Relaxed structures: Cr3Si

Biaxial strain was applied to Cr3Si in the (001) plane. Positive strain is tensile. The atoms and the rest of the lattice relaxed, so that the only stress is the imposed one.

Cr3Si (Pm-3n), relaxed in SOGGA (VASP):
{"group": "Pm-3n", "cell": {"a": 4.455}, "sites": [["Cr", "6c", 0, 0.5, 0.25], ["Si", "2a", 0, 0, 0]]}

Cr3Si (Pm-3n), relaxed in revTPSS (VASP):
{"group": "Pm-3n", "cell": {"a": 4.459}, "sites": [["Cr", "6c", 0, 0.5, 0.25], ["Si", "2a", 0, 0, 0]]}

Cr3Si (Pm-3n), -1.2% biaxial strain in the (001) plane, relaxed in r2SCAN (our DFT code):
{"group": "P4_2/mmc", "cell": {"a": 4.426, "c": 4.508}, "sites": [["Cr", "2e", 0, 0, 0.25], ["Cr", "4k", 0.2499, 0.5, 0.5], ["Si", "2c", 0, 0.5, 0]]}

Cr3Si (Pm-3n), -1.2% biaxial strain in the (001) plane, relaxed in PBEsol (our DFT code):
{"group": "P4_2/mmc", "cell": {"a": 4.411, "c": 4.495}, "sites": [["Cr", "2e", 0, 0, 0.25], ["Cr", "4k", 0.2498, 0.5, 0.5], ["Si", "2c", 0, 0.5, 0]]}

Cr3Si (Pm-3n), -1.2% biaxial strain in the (001) plane, relaxed in revTPSS (VASP):
{"group": "P4_2/mmc", "cell": {"a": 4.406, "c": 4.489}, "sites": [["Cr", "2e", 0, 0, 0.25], ["Cr", "4k", 0.2497, 0.5, 0.5], ["Si", "2c", 0, 0.5, 0]]}

Cr3Si (Pm-3n), -1.2% biaxial strain in the (001) plane, relaxed in HSE06 (our DFT code):
{"group": "P4_2/mmc", "cell": {"a": 4.395, "c": 4.476}, "sites": [["Cr", "2e", 0, 0, 0.25], ["Cr", "4k", 0.2499, 0.5, 0.5], ["Si", "2c", 0, 0.5, 0]]}

Cr3Si (Pm-3n), -2.4% biaxial strain in the (001) plane, relaxed in r2SCAN (our DFT code):
{"group": "P4_2/mmc", "cell": {"a": 4.372, "c": 4.538}, "sites": [["Cr", "2e", 0, 0, 0.25], ["Cr", "4k", 0.2497, 0.5, 0.5], ["Si", "2c", 0, 0.5, 0]]}

Cr3Si (Pm-3n), -2.4% biaxial strain in the (001) plane, relaxed in PBEsol (our DFT code):
{"group": "P4_2/mmc", "cell": {"a": 4.358, "c": 4.526}, "sites": [["Cr", "2e", 0, 0, 0.25], ["Cr", "4k", 0.2496, 0.5, 0.5], ["Si", "2c", 0, 0.5, 0]]}

Cr3Si (Pm-3n), -2.4% biaxial strain in the (001) plane, relaxed in revTPSS (VASP):
{"group": "P4_2/mmc", "cell": {"a": 4.352, "c": 4.52}, "sites": [["Cr", "2e", 0, 0, 0.25], ["Cr", "4k", 0.2494, 0.5, 0.5], ["Si", "2c", 0, 0.5, 0]]}

Cr3Si (Pm-3n), -2.4% biaxial strain in the (001) plane, relaxed in HSE06 (our DFT code):
{"group": "P4_2/mmc", "cell": {"a": 4.342, "c": 4.506}, "sites": [["Cr", "2e", 0, 0, 0.25], ["Cr", "4k", 0.2498, 0.5, 0.5], ["Si", "2c", 0, 0.5, 0]]}

Cr3Si (Pm-3n), -3.6% biaxial strain in the (001) plane, relaxed in r2SCAN (our DFT code):
{"group": "P4_2/mmc", "cell": {"a": 4.319, "c": 4.571}, "sites": [["Cr", "2e", 0, 0, 0.25], ["Cr", "4k", 0.2496, 0.5, 0.5], ["Si", "2c", 0, 0.5, 0]]}

Cr3Si (Pm-3n), -3.6% biaxial strain in the (001) plane, relaxed in PBEsol (our DFT code):
{"group": "P4_2/mmc", "cell": {"a": 4.304, "c": 4.559}, "sites": [["Cr", "2e", 0, 0, 0.25], ["Cr", "4k", 0.2494, 0.5, 0.5], ["Si", "2c", 0, 0.5, 0]]}

Cr3Si (Pm-3n), -3.6% biaxial strain in the (001) plane, relaxed in SOGGA (VASP):
{"group": "P4_2/mmc", "cell": {"a": 4.295, "c": 4.548}, "sites": [["Cr", "2e", 0, 0, 0.25], ["Cr", "4k", 0.2494, 0.5, 0.5], ["Si", "2c", 0, 0.5, 0]]}

Cr3Si (Pm-3n), -3.6% biaxial strain in the (001) plane, relaxed in optB88-vdW (VASP):
{"group": "P4_2/mmc", "cell": {"a": 4.343, "c": 4.604}, "sites": [["Cr", "2e", 0, 0, 0.25], ["Cr", "4k", 0.2495, 0.5, 0.5], ["Si", "2c", 0, 0.5, 0]]}

Cr3Si (Pm-3n), -3.6% biaxial strain in the (001) plane, relaxed in revTPSS (VASP):
{"group": "P4_2/mmc", "cell": {"a": 4.299, "c": 4.554}, "sites": [["Cr", "2e", 0, 0, 0.25], ["Cr", "4k", 0.249, 0.5, 0.5], ["Si", "2c", 0, 0.5, 0]]}

Cr3Si (Pm-3n), -3.6% biaxial strain in the (001) plane, relaxed in HSE06 (our DFT code):
{"group": "P4_2/mmc", "cell": {"a": 4.289, "c": 4.536}, "sites": [["Cr", "2e", 0, 0, 0.25], ["Cr", "4k", 0.2497, 0.5, 0.5], ["Si", "2c", 0, 0.5, 0]]}

Cr3Si (Pm-3n), -3.6% biaxial strain in the (001) plane, other dimensions held, relaxed in r2SCAN (our DFT code):
{"group": "P4_2/mmc", "cell": {"a": 4.319, "c": 4.48}, "sites": [["Cr", "2e", 0, 0, 0.25], ["Cr", "4k", 0.2497, 0.5, 0.5], ["Si", "2c", 0, 0.5, 0]]}

Cr3Si (Pm-3n), -3.6% biaxial strain in the (001) plane, other dimensions held, relaxed in PBEsol (our DFT code):
{"group": "P4_2/mmc", "cell": {"a": 4.304, "c": 4.465}, "sites": [["Cr", "2e", 0, 0, 0.25], ["Cr", "4k", 0.2496, 0.5, 0.5], ["Si", "2c", 0, 0.5, 0]]}

Cr3Si (Pm-3n), -3.6% biaxial strain in the (001) plane, other dimensions held, relaxed in revTPSS (VASP):
{"group": "P4_2/mmc", "cell": {"a": 4.299, "c": 4.459}, "sites": [["Cr", "2e", 0, 0, 0.25], ["Cr", "4k", 0.2493, 0.5, 0.5], ["Si", "2c", 0, 0.5, 0]]}

Cr3Si (Pm-3n), -3.6% biaxial strain in the (001) plane, other dimensions held, relaxed in HSE06 (our DFT code):
{"group": "P4_2/mmc", "cell": {"a": 4.289, "c": 4.449}, "sites": [["Cr", "2e", 0, 0, 0.25], ["Cr", "4k", 0.2498, 0.5, 0.5], ["Si", "2c", 0, 0.5, 0]]}
